Computed properties of YZnSn (Ima2)

YZnSn was derived from LaZnSn (Ima2; itself made from LaIn2 by substitution) by replacing La by Y.

Method
VASP relaxed the cell in PBEsol, with PBE PAW potentials (Zn, Y_sv, Sn_d), a 500 eV cutoff, Gaussian smearing of 0.1 eV. A copy was also relaxed with the machine-learned potential SevenNet-0.

Computing times, on virtual CPUs of a shared server
Method | k-points | One run
PBEsol (VASP) | 9×9×9 | 96 s on 8 CPUs
SevenNet-0 | n/a | under 1 s on 1 CPU
One run is the wall time to compute the 6-atom cell from scratch, at fixed geometry with those k-points, plus any analysis of its bands, orbitals and charges, which differs between methods.

The density of states is a broadened average over interpolated bands, and can be 20% or more from the value at the Fermi level itself.

Structure
The crystal is orthorhombic (Ima2). Its primitive cell in extended XYZ format, in Å:
6
Lattice="4.2246 3.5481 -2.2209 -4.2246 3.5481 2.2209 4.2246 -3.5481 2.2209" pbc="T T T"
Zn 0.563 1.41 1.11
Zn -0.563 1.41 3.331
Sn 3.238 2.124 1.11
Sn 5.211 2.124 -1.11
Y -1.577 3.562 1.11
Y 5.802 0.014 1.11

Properties
Property | Method and value
Formation energy (eV/atom) | PBEsol gives −0.530, SevenNet-0 gives −0.543
Volume per atom (Å³) | PBEsol gives 22.19, SevenNet-0 gives 23.21
Bulk modulus (GPa) | SevenNet-0 gives 60
Density of states at E_F (states/eV per atom) | PBEsol gives 0.60

It has no band gap in PBEsol.

Stability
At 0 K, SevenNet-0 finds no imaginary vibration in a supercell of 48 atoms.